Relaxed structures: NiS

In NiS, every Ni atom was replaced by Mn, Fe or Zn. Each began in the structure of NiS, and the atoms and the lattice relaxed within its symmetry.

FeS (P63/mmc), spin-polarized, unstable to distortion according to a learned potential, relaxed in PBE:
{"group": "P6_3/mmc", "cell": {"a": 3.331, "c": 5.095}, "sites": [["Fe", "2a", 0, 0, 0], ["S", "2c", "1/3", "2/3", 0.25]]}

ZnS (P63/mmc), held on the lattice of NiS, relaxed in PBE:
{"group": "P6_3/mmc", "cell": {"a": 3.451, "c": 5.19}, "sites": [["S", "2c", "1/3", "2/3", 0.25], ["Zn", "2a", 0, 0, 0]]}
